Relaxed structures: MnFe5Al6

In MnFe5Al6, one Al atom in 18 (next to 6 Al, 6 Fe and 2 Mn) was replaced by Zn or Cd. All runs used one cell of 36 atoms, in which the atoms and the lattice relaxed.

MnFe5Al6 (started in Cmmm), spin-polarized, relaxed in r2SCAN (doubtful):
{"group": "C2/m", "cell": {"a": 3.997, "b": 12.015, "c": 6.157, "beta": 90.02}, "sites": [["Al", "4i", 0.0005, 0.5, 0.2654], ["Al", "8j", 0, 0.1709, 0.2685], ["Fe", "2c", 0, 0, 0.5], ["Fe", "4g", 0, 0.3367, 0], ["Fe", "4h", 0, 0.3368, 0.5], ["Mn", "2a", 0, 0, 0]]}

Zn substituting for Al (next to 6 Al, 6 Fe and 2 Mn) in MnFe5Al6 (Cmmm), 1 in 18, spin-polarized, relaxed in PBEsol:
36
Lattice="-4.0298 0 5.74 6.0447 -6.0657 0 6.0447 6.0657 0" pbc="T T T"
Fe 2.014 -1.958 0.012
Mn 0.005 0 0.017
Mn 4.002 0 0.011
Fe 2.014 1.958 0.012
Al 4.053 -2.086 1.449
Al 4.053 2.086 1.449
Al 6.025 -3.985 1.461
Al 8.059 -2.061 1.462
Zn 2.007 0 1.475
Al 6.048 0 1.486
Al 10.074 0 1.511
Al 8.059 2.061 1.462
Al 6.025 3.985 1.461
Fe 4.021 -4.051 2.884
Fe 2.02 -1.992 2.851
Fe 6.051 -2.007 2.87
Fe 0.012 0 2.875
Fe 4.015 0 2.859
Fe 8.057 0 2.87
Fe 2.02 1.992 2.851
Fe 6.051 2.007 2.87
Fe 4.021 4.051 2.884
Al -2.022 0 4.233
Al 6.052 0 4.235
Al 2.008 -3.998 4.286
Al 0.002 -2.079 4.287
Al 4.038 -2.069 4.278
Al 2.009 0 4.265
Al 0.002 2.079 4.287
Al 4.038 2.069 4.278
Al 2.008 3.998 4.286
Fe 2.028 -1.967 5.731
Fe 6.037 -1.947 5.739
Mn 4.045 0 5.733
Fe 6.037 1.947 5.739
Fe 2.028 1.967 5.731

Cd substituting for Al (next to 6 Al, 6 Fe and 2 Mn) in MnFe5Al6 (Cmmm), 1 in 18, spin-polarized, relaxed in PBEsol:
36
Lattice="-4.0504 0 5.7688 6.0759 -6.0964 0.0002 6.0759 6.0964 0.0002" pbc="T T T"
Fe 10.121 -1.925 0.01
Mn 8.143 0 0.003
Fe 10.121 1.925 0.01
Al 4.067 -2.097 1.447
Cd 2.006 0 1.424
Al 4.067 2.097 1.447
Al 6.057 -4.006 1.477
Al 8.107 -2.053 1.485
Al 6.104 0 1.492
Al 8.107 2.053 1.485
Al 6.057 4.006 1.477
Al 10.107 0 1.576
Fe 4.046 -4.069 2.915
Fe 2.023 -2.059 2.904
Fe 6.086 -2.02 2.868
Fe 4.088 0 2.871
Fe 8.095 0 2.906
Fe 6.086 2.02 2.868
Fe 2.023 2.059 2.904
Fe 4.046 4.069 2.915
Fe -0.033 0 2.991
Al 6.056 0 4.215
Al 2.015 -4.032 4.312
Al -0.004 -2.124 4.319
Al 4.069 -2.048 4.271
Al -2.069 0 4.312
Al 2.088 0 4.255
Al 4.069 2.048 4.271
Al -0.004 2.124 4.319
Al 2.015 4.032 4.312
Fe 4.039 -4.016 5.742
Mn 0.086 0 5.696
Fe 4.039 4.016 5.742
Fe 2.049 -1.974 5.751
Mn 7.962 0 5.752
Fe 2.049 1.974 5.751

Cd substituting for Al (next to 6 Al, 6 Fe and 2 Mn) in MnFe5Al6 (Cmmm), 1 in 18, spin-polarized, relaxed in r2SCAN (doubtful):
36
Lattice="-4.158 0 6.0455 6.2172 -6.186 -0.0139 6.2172 6.186 -0.0139" pbc="T T T"
Fe 10.217 -1.974 0.005
Mn 8.303 0 -0.011
Fe 10.217 1.974 0.005
Mn 12.156 0 0.056
Cd 2.065 0 1.358
Al 6.195 -4.004 1.542
Al 4.221 -2.091 1.544
Al 4.221 2.091 1.544
Al 6.195 4.004 1.542
Al 6.254 0 1.641
Al 8.283 -2.002 1.723
Al 10.212 0 1.686
Al 8.283 2.002 1.723
Fe 4.157 0 2.908
Fe 2.046 -2.063 3.014
Fe 6.225 -2.072 2.984
Fe 2.046 2.063 3.014
Fe 6.225 2.072 2.984
Fe 4.212 -4.186 3.095
Fe -0.092 0 3.112
Fe 8.277 0 3.098
Fe 4.212 4.186 3.095
Al 4.182 -1.991 4.279
Al 2.204 0 4.349
Al 6.157 0 4.315
Al 4.182 1.991 4.279
Al 1.989 -4.143 4.486
Al 0.044 -2.223 4.502
Al 0.044 2.223 4.502
Al 1.989 4.143 4.486
Al -2.234 0 4.592
Mn 0.148 0 5.874
Fe 4.138 -3.799 5.986
Fe 2.22 -2.007 6.002
Fe 2.22 2.007 6.002
Fe 4.138 3.799 5.986
